Relaxed structures: MoRuCoSi3

In MoRuCoSi3, one Mo atom in 6 (4-fold site) was replaced by V, Mn or W. All runs used one cell of 36 atoms, in which the atoms and the lattice relaxed.

MoRuCoSi3 (R3m), relaxed in r2SCAN:
{"group": "R3m", "cell": {"a": 3.889, "c": 39.78}, "sites": [["Co", "3a", 0, 0, 0.4978], ["Co", "3a", 0, 0, 0.752], ["Mo", "3a", 0, 0, 0.0663], ["Mo", "3a", 0, 0, 0.5584], ["Ru", "3a", 0, 0, 0.0027], ["Ru", "3a", 0, 0, 0.2475], ["Si", "3a", 0, 0, 0.1831], ["Si", "3a", 0, 0, 0.3084], ["Si", "3a", 0, 0, 0.4402], ["Si", "3a", 0, 0, 0.6918], ["Si", "3a", 0, 0, 0.8121], ["Si", "3a", 0, 0, 0.9397]]}

MoRuCoSi3 (R3m), relaxed in PBEsol:
{"group": "R3m", "cell": {"a": 3.881, "c": 39.63}, "sites": [["Co", "3a", 0, 0, 0.2481], ["Co", "3a", 0, 0, 0.5022], ["Mo", "3a", 0, 0, 0.4414], ["Mo", "3a", 0, 0, 0.9338], ["Ru", "3a", 0, 0, 0.7524], ["Ru", "3a", 0, 0, 0.9975], ["Si", "3a", 0, 0, 0.0606], ["Si", "3a", 0, 0, 0.1878], ["Si", "3a", 0, 0, 0.3081], ["Si", "3a", 0, 0, 0.5601], ["Si", "3a", 0, 0, 0.6913], ["Si", "3a", 0, 0, 0.8166]]}

MoRuCoSi3 (R3m), relaxed in r2SCAN+rVV10:
{"group": "R3m", "cell": {"a": 3.882, "c": 39.723}, "sites": [["Co", "3a", 0, 0, 0.4978], ["Co", "3a", 0, 0, 0.752], ["Mo", "3a", 0, 0, 0.0663], ["Mo", "3a", 0, 0, 0.5584], ["Ru", "3a", 0, 0, 0.0026], ["Ru", "3a", 0, 0, 0.2474], ["Si", "3a", 0, 0, 0.183], ["Si", "3a", 0, 0, 0.3084], ["Si", "3a", 0, 0, 0.4402], ["Si", "3a", 0, 0, 0.6919], ["Si", "3a", 0, 0, 0.8121], ["Si", "3a", 0, 0, 0.9398]]}

MoRuCoSi3 (R3m), relaxed in HSE06:
{"group": "R3m", "cell": {"a": 3.873, "c": 39.584}, "sites": [["Co", "3a", 0, 0, 0.2482], ["Co", "3a", 0, 0, 0.5022], ["Mo", "3a", 0, 0, 0.4414], ["Mo", "3a", 0, 0, 0.9338], ["Ru", "3a", 0, 0, 0.7525], ["Ru", "3a", 0, 0, 0.997], ["Si", "3a", 0, 0, 0.0604], ["Si", "3a", 0, 0, 0.188], ["Si", "3a", 0, 0, 0.3083], ["Si", "3a", 0, 0, 0.5599], ["Si", "3a", 0, 0, 0.6916], ["Si", "3a", 0, 0, 0.8167]]}

MoRuCoSi3 (R3m), relaxed in HSEsol:
{"group": "R3m", "cell": {"a": 3.851, "c": 39.366}, "sites": [["Co", "3a", 0, 0, 0.4978], ["Co", "3a", 0, 0, 0.7518], ["Mo", "3a", 0, 0, 0.0663], ["Mo", "3a", 0, 0, 0.5585], ["Ru", "3a", 0, 0, 0.003], ["Ru", "3a", 0, 0, 0.2474], ["Si", "3a", 0, 0, 0.1831], ["Si", "3a", 0, 0, 0.3085], ["Si", "3a", 0, 0, 0.4401], ["Si", "3a", 0, 0, 0.6918], ["Si", "3a", 0, 0, 0.812], ["Si", "3a", 0, 0, 0.9396]]}

V substituting for Mo (4-fold site) in MoRuCoSi3 (R3m), 1 in 6, relaxed in r2SCAN:
36
Lattice="-0.0001 -6.7035 -0.0001 -5.8053 3.3517 0.0001 1.9353 -1.1173 -13.299" pbc="T T T"
Ru 0.001 -4.43 -13.193
Ru -1.968 -1.137 -13.193
Ru -3.837 2.215 -13.193
Si -1.935 -3.353 -12.254
Si -3.869 0 -12.254
Si 0 0 -12.325
Mo 0.001 -4.471 -10.651
Mo -1.933 -1.117 -10.651
Mo -3.872 2.236 -10.651
Co -1.935 -3.351 -9.878
Co -3.871 -0.001 -9.878
Co 0.001 -0.001 -9.902
Si -3.869 -2.234 -9.022
Si 0 -2.236 -9.022
Si -1.936 1.118 -9.026
Si -1.935 -3.352 -7.486
Si -3.87 0 -7.486
Si 0 0 -7.494
Co -3.872 -2.236 -6.727
Co 0 -2.233 -6.727
Co -1.934 1.116 -6.737
Si -0.018 -4.478 -5.988
Si -1.936 -1.097 -5.988
Si -3.852 2.224 -5.988
V -1.934 1.117 -4.361
Mo -3.871 -2.235 -4.334
Mo 0 -2.234 -4.334
Ru -0.045 -4.495 -3.456
Ru -1.935 -1.065 -3.456
Ru -3.825 2.208 -3.456
Si -1.935 -3.321 -2.38
Si -3.897 -0.016 -2.38
Si 0.027 -0.015 -2.381
Si -0.037 -4.49 -1.024
Si -1.935 -1.074 -1.024
Si -3.833 2.213 -1.023

V substituting for Mo (4-fold site) in MoRuCoSi3 (R3m), 1 in 6, relaxed in PBEsol:
36
Lattice="-0.0001 -6.6868 -0.0001 -5.7909 3.3434 0.0002 1.9306 -1.1147 -13.2521" pbc="T T T"
Ru 0.001 -4.417 -13.158
Ru -1.965 -1.136 -13.158
Ru -3.826 2.209 -13.158
Si 0 0 -12.28
Si -1.93 -3.344 -12.208
Si -3.86 0 -12.208
Mo 0.001 -4.459 -10.621
Mo -1.929 -1.114 -10.62
Mo -3.862 2.23 -10.621
Co 0.002 -0.001 -9.874
Co -1.93 -3.342 -9.845
Co -3.861 -0.001 -9.845
Si -3.86 -2.229 -9.003
Si 0 -2.229 -9.003
Si -1.93 1.114 -9.008
Si -1.93 -3.343 -7.459
Si -3.861 0 -7.459
Si 0 0 -7.469
Co -3.862 -2.23 -6.704
Co 0 -2.227 -6.704
Co -1.928 1.113 -6.716
Si -0.017 -4.467 -5.952
Si -1.931 -1.095 -5.952
Si -3.842 2.218 -5.951
Mo -3.861 -2.23 -4.307
Mo 0 -2.228 -4.307
V -1.929 1.114 -4.339
Ru -0.049 -4.486 -3.436
Ru -1.931 -1.059 -3.436
Ru -3.812 2.201 -3.435
Si -1.93 -3.305 -2.389
Si -3.894 -0.019 -2.389
Si 0.033 -0.019 -2.39
Si -0.042 -4.482 -1.004
Si -1.93 -1.067 -1.004
Si -3.819 2.205 -1.002

V substituting for Mo (4-fold site) in MoRuCoSi3 (R3m), 1 in 6, relaxed in r2SCAN+rVV10:
36
Lattice="-0.0001 -6.6894 -0.0001 -5.793 3.3446 0.0001 1.9312 -1.115 -13.2774" pbc="T T T"
Ru 0.001 -4.421 -13.172
Ru -1.965 -1.135 -13.172
Ru -3.829 2.21 -13.172
Si 0 0 -12.304
Si -1.931 -3.345 -12.233
Si -3.861 0 -12.233
Mo 0 -4.462 -10.634
Mo -1.929 -1.114 -10.634
Mo -3.864 2.231 -10.634
Co -1.931 -3.344 -9.861
Co -3.863 -0.001 -9.861
Co 0.001 -0.001 -9.886
Si -3.861 -2.23 -9.007
Si 0 -2.231 -9.007
Si -1.932 1.115 -9.011
Si -1.931 -3.345 -7.474
Si -3.862 0 -7.474
Si 0 0 -7.482
Co -3.864 -2.231 -6.717
Co 0 -2.228 -6.717
Co -1.929 1.114 -6.726
Si -0.018 -4.469 -5.979
Si -1.932 -1.095 -5.979
Si -3.843 2.219 -5.979
V -1.93 1.114 -4.356
Mo -3.863 -2.23 -4.328
Mo 0 -2.229 -4.328
Ru -0.046 -4.486 -3.451
Ru -1.931 -1.062 -3.451
Ru -3.816 2.203 -3.451
Si -1.931 -3.313 -2.377
Si -3.89 -0.016 -2.376
Si 0.028 -0.016 -2.377
Si -0.038 -4.482 -1.021
Si -1.931 -1.071 -1.021
Si -3.824 2.208 -1.02

V substituting for Mo (4-fold site) in MoRuCoSi3 (R3m), 1 in 6, relaxed in HSEsol:
36
Lattice="-0.0001 -6.634 0 -5.7451 3.317 0 1.915 -1.1056 -13.1681" pbc="T T T"
Ru 0.001 -4.362 -13.048
Ru -1.967 -1.137 -13.048
Ru -3.778 2.181 -13.049
Si -0.001 0 -12.213
Si -1.915 -3.318 -12.127
Si -3.829 0 -12.127
Mo 0 -4.424 -10.546
Mo -1.913 -1.105 -10.546
Mo -3.832 2.213 -10.546
Co -1.915 -3.315 -9.783
Co -3.832 -0.001 -9.783
Co 0.001 -0.001 -9.813
Si -3.83 -2.211 -8.936
Si 0 -2.212 -8.936
Si -1.916 1.106 -8.941
Si -1.915 -3.317 -7.416
Si -3.83 0 -7.416
Si 0 0 -7.428
Co -3.832 -2.213 -6.661
Co 0 -2.209 -6.661
Co -1.913 1.104 -6.671
Si -0.016 -4.431 -5.932
Si -1.916 -1.087 -5.932
Si -3.813 2.201 -5.932
Mo -3.831 -2.212 -4.29
Mo 0 -2.21 -4.29
V -1.914 1.105 -4.326
Ru -0.05 -4.451 -3.433
Ru -1.915 -1.049 -3.433
Ru -3.78 2.183 -3.432
Si -1.915 -3.283 -2.35
Si -3.86 -0.017 -2.35
Si 0.029 -0.017 -2.351
Si -0.047 -4.45 -1.011
Si -1.915 -1.052 -1.011
Si -3.784 2.185 -1.01

Mn substituting for Mo (4-fold site) in MoRuCoSi3 (R3m), 1 in 6, relaxed in r2SCAN:
36
Lattice="-0.0003 -6.7061 -0.0001 -5.8072 3.3528 0.0002 1.9361 -1.1178 -13.1913" pbc="T T T"
Ru 0 -4.407 -13.112
Ru -1.991 -1.15 -13.112
Ru -3.816 2.203 -13.112
Si 0 0 -12.256
Si -1.936 -3.353 -12.163
Si -3.871 0 -12.163
Mo 0 -4.475 -10.569
Mo -1.932 -1.116 -10.568
Mo -3.875 2.237 -10.568
Co -1.936 -3.355 -9.791
Co -3.869 0.001 -9.791
Co -0.002 0.001 -9.818
Si -3.87 -2.235 -8.945
Si 0 -2.238 -8.945
Si -1.937 1.118 -8.939
Si -1.936 -3.349 -7.407
Si -3.875 -0.003 -7.407
Si 0.005 -0.003 -7.418
Co -3.873 -2.237 -6.653
Co 0 -2.233 -6.653
Co -1.933 1.116 -6.654
Si -0.021 -4.482 -5.936
Si -1.936 -1.094 -5.936
Si -3.85 2.223 -5.936
Mo -3.872 -2.236 -4.254
Mo 0 -2.235 -4.254
Mn -1.935 1.117 -4.333
Ru -0.107 -4.533 -3.442
Ru -1.936 -0.994 -3.442
Ru -3.765 2.174 -3.441
Si -1.936 -3.257 -2.41
Si -3.955 -0.048 -2.41
Si 0.083 -0.048 -2.41
Si -0.056 -4.503 -0.994
Si -1.936 -1.053 -0.994
Si -3.816 2.203 -0.993

Mn substituting for Mo (4-fold site) in MoRuCoSi3 (R3m), 1 in 6, relaxed in PBEsol:
36
Lattice="-0.0003 -6.6874 -0.0001 -5.791 3.3434 0.0002 1.9307 -1.1147 -13.1566" pbc="T T T"
Ru 0 -4.398 -13.083
Ru -1.983 -1.145 -13.083
Ru -3.808 2.199 -13.083
Si 0 0 -12.214
Si -1.93 -3.344 -12.127
Si -3.861 0 -12.127
Mo 0 -4.462 -10.545
Mo -1.927 -1.113 -10.545
Mo -3.863 2.23 -10.545
Co -1.93 -3.345 -9.768
Co -3.86 0 -9.768
Co 0 0 -9.797
Si -3.86 -2.229 -8.932
Si 0 -2.23 -8.932
Si -1.931 1.115 -8.929
Si -1.93 -3.339 -7.388
Si -3.864 -0.003 -7.388
Si 0.004 -0.003 -7.4
Co -3.863 -2.231 -6.636
Co 0 -2.227 -6.636
Co -1.928 1.113 -6.645
Si -0.022 -4.471 -5.908
Si -1.931 -1.089 -5.908
Si -3.837 2.215 -5.908
Mn -1.93 1.114 -4.325
Mo -3.861 -2.23 -4.234
Mo 0 -2.229 -4.234
Ru -0.11 -4.522 -3.429
Ru -1.93 -0.988 -3.429
Ru -3.751 2.165 -3.429
Si -1.931 -3.24 -2.411
Si -3.951 -0.052 -2.411
Si 0.09 -0.052 -2.411
Si -0.059 -4.492 -0.981
Si -1.931 -1.047 -0.981
Si -3.802 2.195 -0.981

Mn substituting for Mo (4-fold site) in MoRuCoSi3 (R3m), 1 in 6, relaxed in r2SCAN+rVV10:
36
Lattice="-0.0003 -6.6925 -0.0001 -5.7954 3.346 0.0002 1.9322 -1.1155 -13.1711" pbc="T T T"
Ru 0 -4.398 -13.092
Ru -1.987 -1.147 -13.092
Ru -3.808 2.199 -13.092
Si 0 0 -12.236
Si -1.932 -3.347 -12.142
Si -3.863 0 -12.142
Mo 0 -4.466 -10.552
Mo -1.928 -1.114 -10.552
Mo -3.867 2.233 -10.552
Co -1.932 -3.348 -9.774
Co -3.862 0.001 -9.774
Co -0.001 0.001 -9.802
Si -3.862 -2.23 -8.93
Si 0 -2.233 -8.931
Si -1.933 1.116 -8.925
Si -1.932 -3.342 -7.395
Si -3.867 -0.003 -7.395
Si 0.004 -0.003 -7.407
Co -3.866 -2.232 -6.643
Co 0 -2.229 -6.643
Co -1.929 1.114 -6.645
Si -0.021 -4.473 -5.929
Si -1.932 -1.092 -5.929
Si -3.842 2.218 -5.928
Mn -1.931 1.115 -4.331
Mo -3.864 -2.231 -4.249
Mo 0 -2.23 -4.249
Ru -0.109 -4.524 -3.438
Ru -1.932 -0.99 -3.438
Ru -3.755 2.168 -3.438
Si -1.932 -3.249 -2.405
Si -3.948 -0.049 -2.405
Si 0.084 -0.048 -2.405
Si -0.057 -4.494 -0.992
Si -1.932 -1.05 -0.992
Si -3.807 2.198 -0.992

Mn substituting for Mo (4-fold site) in MoRuCoSi3 (R3m), 1 in 6, relaxed in HSE06:
36
Lattice="-0.0003 -6.6839 -0.0002 -5.788 3.3417 0.0003 1.9299 -1.1142 -13.1082" pbc="T T T"
Ru 0.002 -4.361 -13.018
Ru -2.01 -1.163 -13.018
Ru -3.779 2.182 -13.017
Si -0.002 0.001 -12.198
Si -1.929 -3.345 -12.084
Si -3.856 0.001 -12.084
Mo 0.001 -4.46 -10.504
Mo -1.925 -1.113 -10.504
Mo -3.862 2.23 -10.504
Co -0.003 0.002 -9.768
Co -1.929 -3.347 -9.73
Co -3.854 0.002 -9.729
Si -3.856 -2.227 -8.896
Si 0.001 -2.231 -8.896
Si -1.931 1.115 -8.885
Si -1.929 -3.335 -7.363
Si -3.865 -0.004 -7.363
Si 0.007 -0.004 -7.38
Co -3.862 -2.23 -6.612
Co 0 -2.225 -6.613
Co -1.926 1.112 -6.603
Si -0.013 -4.462 -5.901
Si -1.93 -1.1 -5.901
Si -3.844 2.22 -5.9
Mn -1.929 1.114 -4.289
Mo -3.86 -2.229 -4.225
Mo 0 -2.227 -4.225
Ru -0.108 -4.519 -3.422
Ru -1.929 -0.989 -3.421
Ru -3.751 2.166 -3.42
Si -1.93 -3.24 -2.406
Si -3.948 -0.051 -2.406
Si 0.089 -0.051 -2.405
Si -0.07 -4.497 -0.974
Si -1.929 -1.033 -0.973
Si -3.79 2.188 -0.969

Mn substituting for Mo (4-fold site) in MoRuCoSi3 (R3m), 1 in 6, relaxed in HSEsol:
36
Lattice="0.0001 -6.644 -0.0001 -5.754 3.3221 0.0002 1.9183 -1.1075 -13.0349" pbc="T T T"
Ru 0.002 -4.335 -12.945
Ru -1.998 -1.156 -12.945
Ru -3.757 2.169 -12.945
Si -0.001 0.001 -12.126
Si -1.918 -3.325 -12.015
Si -3.833 0.001 -12.015
Mo 0.001 -4.433 -10.443
Mo -1.914 -1.106 -10.443
Mo -3.84 2.217 -10.443
Co -1.917 -3.327 -9.675
Co -3.832 0.002 -9.675
Co -0.004 0.002 -9.713
Si -3.833 -2.214 -8.845
Si 0.001 -2.218 -8.845
Si -1.92 1.108 -8.833
Si -1.918 -3.315 -7.319
Si -3.842 -0.004 -7.319
Si 0.006 -0.004 -7.336
Co -3.839 -2.217 -6.575
Co 0 -2.211 -6.575
Co -1.915 1.105 -6.566
Si -0.014 -4.437 -5.871
Si -1.919 -1.091 -5.871
Si -3.82 2.206 -5.87
Mn -1.918 1.107 -4.269
Mo -3.837 -2.215 -4.204
Mo 0 -2.214 -4.204
Ru -0.111 -4.494 -3.406
Ru -1.918 -0.979 -3.406
Ru -3.725 2.151 -3.405
Si -1.918 -3.217 -2.393
Si -3.927 -0.052 -2.393
Si 0.09 -0.052 -2.393
Si -0.072 -4.471 -0.968
Si -1.918 -1.024 -0.968
Si -3.765 2.174 -0.963

W substituting for Mo (4-fold site) in MoRuCoSi3 (R3m), 1 in 6, relaxed in r2SCAN:
36
Lattice="-0.0001 -6.741 -0.0001 -5.8377 3.3704 0.0002 1.9462 -1.1236 -13.2607" pbc="T T T"
Ru 0 -4.497 -13.155
Ru -1.943 -1.122 -13.155
Ru -3.895 2.249 -13.155
Si -1.946 -3.371 -12.259
Si -3.891 0 -12.259
Si 0 0 -12.255
Mo 0 -4.494 -10.624
Mo -1.946 -1.124 -10.624
Mo -3.892 2.247 -10.624
Co -1.946 -3.37 -9.867
Co -3.892 0 -9.867
Co 0.001 0 -9.866
Si -3.892 -2.247 -9.01
Si 0 -2.247 -9.01
Si -1.946 1.123 -9.013
Si -1.946 -3.371 -7.475
Si -3.891 0 -7.475
Si 0 0 -7.475
Co -3.892 -2.247 -6.716
Co 0 -2.247 -6.716
Co -1.946 1.123 -6.714
Si -0.001 -4.495 -5.977
Si -1.946 -1.123 -5.977
Si -3.891 2.246 -5.977
Mo -3.892 -2.247 -4.309
Mo 0 -2.247 -4.309
W -1.946 1.123 -4.312
Ru 0.005 -4.491 -3.415
Ru -1.946 -1.129 -3.415
Ru -3.896 2.25 -3.415
Si -1.946 -3.381 -2.396
Si -3.883 0.005 -2.396
Si -0.009 0.005 -2.396
Si 0.003 -4.492 -0.991
Si -1.946 -1.127 -0.991
Si -3.895 2.249 -0.99

W substituting for Mo (4-fold site) in MoRuCoSi3 (R3m), 1 in 6, relaxed in PBEsol:
36
Lattice="0 -6.7249 0 -5.8239 3.3624 0 1.9413 -1.1208 -13.2124" pbc="T T T"
Ru 0 -4.486 -13.115
Ru -1.939 -1.12 -13.115
Ru -3.885 2.243 -13.114
Si -1.941 -3.363 -12.211
Si -3.882 0 -12.211
Si 0 0 -12.209
Mo 0 -4.483 -10.59
Mo -1.941 -1.121 -10.59
Mo -3.883 2.242 -10.59
Co -1.941 -3.362 -9.836
Co -3.883 0 -9.836
Co 0 0 -9.835
Si -3.883 -2.242 -8.99
Si 0 -2.242 -8.99
Si -1.941 1.121 -8.992
Si -1.941 -3.363 -7.449
Si -3.882 0 -7.449
Si 0 0 -7.448
Co -3.883 -2.242 -6.694
Co 0 -2.242 -6.694
Co -1.941 1.121 -6.692
Si 0.001 -4.483 -5.943
Si -1.941 -1.122 -5.943
Si -3.884 2.242 -5.943
Mo -3.883 -2.242 -4.285
Mo 0 -2.242 -4.285
W -1.941 1.121 -4.289
Ru 0.006 -4.48 -3.397
Ru -1.941 -1.127 -3.397
Ru -3.888 2.245 -3.397
Si -1.941 -3.372 -2.4
Si -3.874 0.005 -2.4
Si -0.008 0.005 -2.4
Si 0.003 -4.482 -0.972
Si -1.941 -1.124 -0.972
Si -3.885 2.243 -0.972

W substituting for Mo (4-fold site) in MoRuCoSi3 (R3m), 1 in 6, relaxed in r2SCAN+rVV10:
36
Lattice="-0.0001 -6.7263 0 -5.825 3.3631 0 1.9416 -1.121 -13.2411" pbc="T T T"
Ru 0 -4.488 -13.137
Ru -1.939 -1.12 -13.137
Ru -3.887 2.244 -13.137
Si -1.942 -3.364 -12.239
Si -3.883 0 -12.239
Si 0 0 -12.235
Mo 0 -4.484 -10.608
Mo -1.942 -1.121 -10.608
Mo -3.883 2.242 -10.608
Co -1.942 -3.363 -9.851
Co -3.884 0 -9.851
Co 0 0 -9.85
Si -3.883 -2.242 -8.996
Si 0 -2.242 -8.996
Si -1.942 1.121 -8.999
Si -1.942 -3.363 -7.465
Si -3.883 0 -7.465
Si 0 0 -7.465
Co -3.883 -2.242 -6.706
Co 0 -2.242 -6.706
Co -1.942 1.121 -6.705
Si -0.001 -4.484 -5.97
Si -1.942 -1.12 -5.97
Si -3.883 2.242 -5.97
Mo -3.883 -2.242 -4.304
Mo 0 -2.242 -4.304
W -1.942 1.121 -4.308
Ru 0.005 -4.481 -3.411
Ru -1.942 -1.126 -3.411
Ru -3.888 2.245 -3.411
Si -1.942 -3.373 -2.39
Si -3.875 0.005 -2.39
Si -0.009 0.005 -2.39
Si 0.003 -4.482 -0.989
Si -1.942 -1.125 -0.989
Si -3.886 2.244 -0.989

W substituting for Mo (4-fold site) in MoRuCoSi3 (R3m), 1 in 6, relaxed in HSE06:
36
Lattice="-0.0003 -6.712 0.0003 -5.8123 3.3557 -0.0007 1.9363 -1.1179 -13.1994" pbc="T T T"
Ru 0.001 -4.476 -13.078
Ru -1.936 -1.119 -13.079
Ru -3.877 2.238 -13.079
Si -1.938 -3.357 -12.208
Si -3.875 0 -12.209
Si -0.001 0.001 -12.208
Mo 0 -4.474 -10.578
Mo -1.938 -1.119 -10.579
Mo -3.876 2.238 -10.579
Co -1.938 -3.355 -9.829
Co -3.876 0 -9.83
Co 0 0 -9.83
Si -3.876 -2.237 -8.975
Si -0.001 -2.237 -8.974
Si -1.938 1.119 -8.978
Si -1.939 -3.356 -7.45
Si -3.875 0.001 -7.45
Si -0.002 0.001 -7.45
Co -3.876 -2.237 -6.686
Co -0.001 -2.237 -6.686
Co -1.939 1.119 -6.686
Si 0 -4.473 -5.943
Si -1.939 -1.119 -5.943
Si -3.877 2.238 -5.943
Mo -3.876 -2.237 -4.28
Mo -0.001 -2.237 -4.28
W -1.939 1.119 -4.287
Ru 0.006 -4.47 -3.398
Ru -1.939 -1.126 -3.398
Ru -3.883 2.242 -3.398
Si -1.938 -3.366 -2.386
Si -3.867 0.006 -2.387
Si -0.01 0.006 -2.386
Si 0.002 -4.474 -0.983
Si -1.937 -1.121 -0.983
Si -3.876 2.238 -0.982

W substituting for Mo (4-fold site) in MoRuCoSi3 (R3m), 1 in 6, relaxed in HSEsol:
36
Lattice="-0.0003 -6.6735 -0.0005 -5.779 3.3365 0.001 1.9281 -1.1132 -13.1261" pbc="T T T"
Ru 0 -4.452 -13.006
Ru -1.923 -1.111 -13.006
Ru -3.857 2.227 -13.005
Si -1.926 -3.338 -12.138
Si -3.852 0 -12.138
Si 0 0 -12.135
Mo 0.001 -4.449 -10.517
Mo -1.926 -1.113 -10.516
Mo -3.852 2.224 -10.516
Co -1.925 -3.337 -9.774
Co -3.852 -0.001 -9.774
Co 0.001 -0.001 -9.774
Si -3.852 -2.225 -8.922
Si 0.001 -2.225 -8.922
Si -1.925 1.112 -8.925
Si -1.925 -3.338 -7.407
Si -3.851 -0.001 -7.406
Si 0.001 -0.001 -7.406
Co -3.851 -2.226 -6.649
Co 0.001 -2.225 -6.649
Co -1.925 1.111 -6.648
Si 0.002 -4.449 -5.914
Si -1.925 -1.115 -5.914
Si -3.852 2.224 -5.913
Mo -3.851 -2.226 -4.259
Mo 0.002 -2.225 -4.26
W -1.925 1.111 -4.265
Ru 0.009 -4.446 -3.381
Ru -1.925 -1.122 -3.381
Ru -3.859 2.228 -3.38
Si -1.925 -3.348 -2.373
Si -3.842 0.004 -2.373
Si -0.008 0.005 -2.373
Si 0.002 -4.447 -0.976
Si -1.927 -1.115 -0.976
Si -3.857 2.227 -0.974
